Relaxed structures: Sr3Bi2

In Sr3Bi2, one Bi atom in 12 was replaced by Se, Sn or Sb. All runs used one cell of 30 atoms, in which the atoms and the lattice relaxed.

Sr3Bi2 (R-3c), relaxed in r2SCAN+D3(BJ):
{"group": "R-3c", "cell": {"a": 8.536, "c": 21.61}, "sites": [["Bi", "12c", 0, 0, 0.1405], ["Sr", "18e", 0, 0.2873, 0.25]]}

Se substituting for Bi in Sr3Bi2 (R-3c), 1 in 12, spin-polarized, relaxed in r2SCAN:
30
Lattice="4.2095 -7.291 0 4.2095 7.291 0 0 0 22.3217" pbc="T T T"
Bi 4.209 -2.43 0.482
Sr 2.979 0.327 1.839
Sr 6.646 2.416 1.839
Sr 3.003 4.548 1.839
Bi 0 0 3.21
Bi 4.209 2.43 4.192
Sr 5.433 -5.142 5.595
Sr 1.249 -2.134 5.595
Sr 5.946 -0.015 5.595
Bi 4.209 -2.43 7.082
Bi 0 0 7.864
Sr 3.11 -4.618 9.432
Sr 6.654 -2.289 9.432
Sr 2.865 -0.384 9.432
Bi 4.209 2.43 10.597
Bi 4.209 -2.43 12.028
Sr 5.748 0.445 12.908
Sr 1.721 2.09 12.908
Sr 5.159 4.756 12.908
Se 0 0 14.632
Bi 4.209 2.43 15.272
Sr 3.013 -5.144 16.665
Sr 7.157 -2.109 16.665
Sr 2.458 -0.038 16.665
Bi 4.209 -2.43 18.072
Bi 0 0 18.989
Sr 5.408 -4.565 20.445
Sr 1.761 -2.401 20.445
Sr 5.459 -0.325 20.445
Bi 4.209 2.43 21.754

Se substituting for Bi in Sr3Bi2 (R-3c), 1 in 12, spin-polarized, relaxed in PBEsol:
30
Lattice="4.1642 -7.2126 0 4.1642 7.2126 0 0 0 22.0201" pbc="T T T"
Bi 4.164 -2.404 0.469
Sr 2.94 0.321 1.814
Sr 6.58 2.385 1.814
Sr 2.972 4.506 1.814
Bi 0 0 3.201
Bi 4.164 2.404 4.133
Sr 5.387 -5.093 5.539
Sr 1.225 -2.119 5.539
Sr 5.881 -0.001 5.539
Bi 4.164 -2.404 6.987
Bi 0 0 7.803
Sr 3.075 -4.548 9.314
Sr 6.565 -2.276 9.314
Sr 2.853 -0.389 9.314
Bi 4.164 2.404 10.443
Bi 4.164 -2.404 11.896
Sr 5.695 0.453 12.728
Sr 1.709 2.054 12.728
Sr 5.089 4.705 12.728
Se 0 0 14.403
Bi 4.164 2.404 15.056
Sr 2.996 -5.076 16.411
Sr 7.062 -2.079 16.411
Sr 2.434 -0.057 16.411
Bi 4.164 -2.404 17.835
Bi 0 0 18.699
Sr 5.348 -4.526 20.164
Sr 1.735 -2.369 20.164
Sr 5.409 -0.318 20.164
Bi 4.164 2.404 21.466

Se substituting for Bi in Sr3Bi2 (R-3c), 1 in 12, spin-polarized, relaxed in r2SCAN+D3(BJ):
30
Lattice="4.1903 -7.2578 0 4.1903 7.2578 0 0 0 22.0925" pbc="T T T"
Bi 4.19 -2.419 0.5
Sr 2.966 0.329 1.819
Sr 6.612 2.404 1.819
Sr 2.993 4.525 1.819
Bi 0 0 3.165
Bi 4.19 2.419 4.163
Sr 5.408 -5.12 5.538
Sr 1.243 -2.124 5.538
Sr 5.92 -0.015 5.538
Bi 4.19 -2.419 6.996
Bi 0 0 7.803
Sr 3.097 -4.589 9.337
Sr 6.616 -2.282 9.337
Sr 2.859 -0.387 9.337
Bi 4.19 2.419 10.462
Bi 4.19 -2.419 11.939
Sr 5.73 0.45 12.768
Sr 1.715 2.07 12.768
Sr 5.126 4.737 12.768
Se 0 0 14.474
Bi 4.19 2.419 15.118
Sr 3.003 -5.113 16.487
Sr 7.117 -2.101 16.487
Sr 2.451 -0.044 16.487
Bi 4.19 -2.419 17.887
Bi 0 0 18.797
Sr 5.376 -4.549 20.242
Sr 1.753 -2.381 20.242
Sr 5.442 -0.328 20.242
Bi 4.19 2.419 21.513

Sn substituting for Bi in Sr3Bi2 (R-3c), 1 in 12, spin-polarized, relaxed in r2SCAN:
30
Lattice="4.308 -7.4618 0 4.308 7.4618 0 0 0 21.6097" pbc="T T T"
Bi 4.308 -2.487 0.532
Sr 3.091 0.333 1.814
Sr 6.782 2.511 1.814
Sr 3.051 4.618 1.814
Bi 0 0 3.034
Bi 4.308 2.487 4.183
Sr 6.143 0.005 5.42
Sr 1.241 2.139 5.42
Sr 5.54 5.317 5.42
Bi 4.308 -2.487 6.638
Bi 0 0 7.793
Sr 3.065 -4.624 9.024
Sr 6.78 -2.495 9.024
Sr 3.079 -0.342 9.024
Bi 4.308 2.487 10.261
Bi 4.308 -2.487 11.375
Sr 5.513 0.338 12.654
Sr 1.844 2.518 12.654
Sr 5.567 4.606 12.654
Sn 0 0 13.879
Bi 4.308 2.487 15.016
Sr 3.088 -5.254 16.135
Sr 7.314 -2.161 16.135
Sr 2.522 -0.047 16.135
Bi 4.308 -2.487 17.467
Bi 0 0 18.438
Sr 5.555 -4.645 19.778
Sr 1.816 -2.488 19.778
Sr 5.554 -0.329 19.778
Bi 4.308 2.487 21.056

Sn substituting for Bi in Sr3Bi2 (R-3c), 1 in 12, spin-polarized, relaxed in PBEsol:
30
Lattice="4.2707 -7.397 0 4.2707 7.397 0 0 0 21.2012" pbc="T T T"
Bi 4.271 -2.466 0.522
Sr 3.07 0.327 1.787
Sr 6.723 2.495 1.787
Sr 3.019 4.575 1.787
Bi 0 0 2.981
Bi 4.271 2.466 4.118
Sr 6.087 0.013 5.334
Sr 1.239 2.119 5.334
Sr 5.486 5.265 5.334
Bi 4.271 -2.466 6.514
Bi 0 0 7.666
Sr 3.056 -4.584 8.875
Sr 6.712 -2.459 8.875
Sr 3.044 -0.354 8.875
Bi 4.271 2.466 10.029
Bi 4.271 -2.466 11.207
Sr 5.484 0.355 12.403
Sr 1.836 2.47 12.403
Sr 5.492 4.572 12.403
Sn 0 0 13.596
Bi 4.271 2.466 14.748
Sr 3.081 -5.195 15.796
Sr 7.229 -2.132 15.796
Sr 2.502 -0.071 15.796
Bi 4.271 -2.466 17.138
Bi 0 0 18.068
Sr 5.512 -4.609 19.396
Sr 1.793 -2.469 19.396
Sr 5.506 -0.319 19.396
Bi 4.271 2.466 20.66

Sn substituting for Bi in Sr3Bi2 (R-3c), 1 in 12, spin-polarized, relaxed in r2SCAN+D3(BJ):
30
Lattice="4.2972 -7.443 0 4.2972 7.443 0 0 0 21.2735" pbc="T T T"
Bi 4.297 -2.481 0.55
Sr 3.089 0.333 1.791
Sr 6.761 2.509 1.791
Sr 3.041 4.601 1.791
Bi 0 0 2.96
Bi 4.297 2.481 4.152
Sr 6.132 0.007 5.339
Sr 1.237 2.129 5.339
Sr 5.522 5.307 5.339
Bi 4.297 -2.481 6.505
Bi 0 0 7.705
Sr 3.06 -4.607 8.884
Sr 6.757 -2.489 8.884
Sr 3.074 -0.346 8.884
Bi 4.297 2.481 10.066
Bi 4.297 -2.481 11.228
Sr 5.502 0.345 12.452
Sr 1.845 2.506 12.452
Sr 5.545 4.592 12.452
Sn 0 0 13.63
Bi 4.297 2.481 14.811
Sr 3.087 -5.242 15.875
Sr 7.293 -2.148 15.875
Sr 2.511 -0.053 15.875
Bi 4.297 -2.481 17.174
Bi 0 0 18.17
Sr 5.539 -4.634 19.471
Sr 1.812 -2.48 19.471
Sr 5.541 -0.329 19.471
Bi 4.297 2.481 20.71

Sn substituting for Bi in Sr3Bi2 (R-3c), 1 in 12, spin-polarized, relaxed in HSE06:
30
Lattice="4.3093 -7.464 0 4.3093 7.464 0 0 0 21.5865" pbc="T T T"
Bi 4.309 -2.488 0.529
Sr 3.097 0.334 1.815
Sr 6.781 2.515 1.815
Sr 3.05 4.615 1.815
Bi 0 0 3.021
Bi 4.309 2.488 4.183
Sr 6.152 0.002 5.41
Sr 1.236 2.135 5.41
Sr 5.541 5.326 5.41
Bi 4.309 -2.488 6.628
Bi 0 0 7.784
Sr 3.064 -4.624 9.009
Sr 6.782 -2.499 9.009
Sr 3.082 -0.341 9.009
Bi 4.309 2.488 10.257
Bi 4.309 -2.488 11.357
Sr 5.505 0.337 12.645
Sr 1.849 2.528 12.645
Sr 5.575 4.599 12.645
Sn 0 0 13.863
Bi 4.309 2.488 15.002
Sr 3.088 -5.253 16.12
Sr 7.314 -2.163 16.12
Sr 2.525 -0.048 16.12
Bi 4.309 -2.488 17.454
Bi 0 0 18.41
Sr 5.553 -4.649 19.759
Sr 1.816 -2.485 19.759
Sr 5.559 -0.33 19.759
Bi 4.309 2.488 21.034

Sb substituting for Bi in Sr3Bi2 (R-3c), 1 in 12, relaxed in r2SCAN:
30
Lattice="4.2766 -7.4073 0 4.2766 7.4073 0 0 0 21.8835" pbc="T T T"
Bi 4.277 -2.469 0.536
Sr 3.045 0.335 1.823
Sr 6.741 2.469 1.823
Sr 3.044 4.603 1.823
Bi 0 0 3.114
Bi 4.277 2.469 4.198
Sr 6.094 0.009 5.485
Sr 1.237 2.125 5.485
Sr 5.499 5.273 5.485
Bi 4.277 -2.469 6.747
Bi 0 0 7.875
Sr 3.041 -4.587 9.126
Sr 6.728 -2.48 9.126
Sr 3.061 -0.34 9.126
Bi 4.277 2.469 10.398
Bi 4.277 -2.469 11.526
Sr 5.564 0.351 12.764
Sr 1.798 2.414 12.764
Sr 5.468 4.643 12.764
Sb 0 0 14.077
Bi 4.277 2.469 15.125
Sr 3.059 -5.281 16.386
Sr 7.321 -2.118 16.386
Sr 2.45 -0.008 16.386
Bi 4.277 -2.469 17.668
Bi 0 0 18.776
Sr 5.515 -4.597 20.042
Sr 1.815 -2.477 20.042
Sr 5.5 -0.333 20.042
Bi 4.277 2.469 21.339

Sb substituting for Bi in Sr3Bi2 (R-3c), 1 in 12, relaxed in PBEsol:
30
Lattice="4.2323 -7.3306 0 4.2323 7.3306 0 0 0 21.5773" pbc="T T T"
Bi 4.232 -2.444 0.529
Sr 3.013 0.331 1.798
Sr 6.671 2.444 1.798
Sr 3.012 4.556 1.798
Bi 0 0 3.073
Bi 4.232 2.444 4.141
Sr 6.033 0.013 5.413
Sr 1.227 2.099 5.413
Sr 5.437 5.218 5.413
Bi 4.232 -2.444 6.646
Bi 0 0 7.776
Sr 3.009 -4.534 8.998
Sr 6.654 -2.458 8.998
Sr 3.034 -0.339 8.998
Bi 4.232 2.444 10.249
Bi 4.232 -2.444 11.373
Sr 5.516 0.351 12.581
Sr 1.778 2.379 12.581
Sr 5.403 4.601 12.581
Sb 0 0 13.884
Bi 4.232 2.444 14.91
Sr 3.027 -5.227 16.154
Sr 7.245 -2.095 16.154
Sr 2.424 -0.008 16.154
Bi 4.232 -2.444 17.417
Bi 0 0 18.515
Sr 5.458 -4.548 19.76
Sr 1.797 -2.453 19.76
Sr 5.441 -0.33 19.76
Bi 4.232 2.444 21.04

Sb substituting for Bi in Sr3Bi2 (R-3c), 1 in 12, relaxed in r2SCAN+D3(BJ):
30
Lattice="4.2637 -7.385 0 4.2637 7.385 0 0 0 21.576" pbc="T T T"
Bi 4.264 -2.462 0.552
Sr 3.037 0.336 1.798
Sr 6.718 2.462 1.798
Sr 3.036 4.587 1.798
Bi 0 0 3.049
Bi 4.264 2.462 4.163
Sr 6.08 0.011 5.41
Sr 1.233 2.114 5.41
Sr 5.478 5.26 5.41
Bi 4.264 -2.462 6.625
Bi 0 0 7.793
Sr 3.034 -4.568 8.997
Sr 6.703 -2.474 8.997
Sr 3.055 -0.343 8.997
Bi 4.264 2.462 10.225
Bi 4.264 -2.462 11.389
Sr 5.547 0.354 12.581
Sr 1.797 2.405 12.581
Sr 5.448 4.627 12.581
Sb 0 0 13.858
Bi 4.264 2.462 14.933
Sr 3.051 -5.267 16.155
Sr 7.3 -2.109 16.155
Sr 2.44 -0.008 16.155
Bi 4.264 -2.462 17.396
Bi 0 0 18.536
Sr 5.496 -4.58 19.761
Sr 1.813 -2.47 19.761
Sr 5.482 -0.335 19.761
Bi 4.264 2.462 21.016

Sb substituting for Bi in Sr3Bi2 (R-3c), 1 in 12, relaxed in HSE06:
30
Lattice="4.277 -7.408 0 4.277 7.408 0 0 0 21.8519" pbc="T T T"
Bi 4.277 -2.469 0.534
Sr 3.046 0.336 1.82
Sr 6.74 2.47 1.82
Sr 3.045 4.602 1.82
Bi 0 0 3.11
Bi 4.277 2.469 4.192
Sr 6.097 0.009 5.477
Sr 1.236 2.123 5.477
Sr 5.498 5.276 5.477
Bi 4.277 -2.469 6.736
Bi 0 0 7.865
Sr 3.041 -4.584 9.112
Sr 6.727 -2.482 9.112
Sr 3.063 -0.342 9.112
Bi 4.277 2.469 10.385
Bi 4.277 -2.469 11.509
Sr 5.566 0.352 12.745
Sr 1.799 2.412 12.745
Sr 5.466 4.644 12.745
Sb 0 0 14.059
Bi 4.277 2.469 15.102
Sr 3.06 -5.284 16.362
Sr 7.323 -2.116 16.362
Sr 2.448 -0.008 16.362
Bi 4.277 -2.469 17.642
Bi 0 0 18.749
Sr 5.514 -4.595 20.013
Sr 1.817 -2.478 20.013
Sr 5.5 -0.335 20.013
Bi 4.277 2.469 21.308
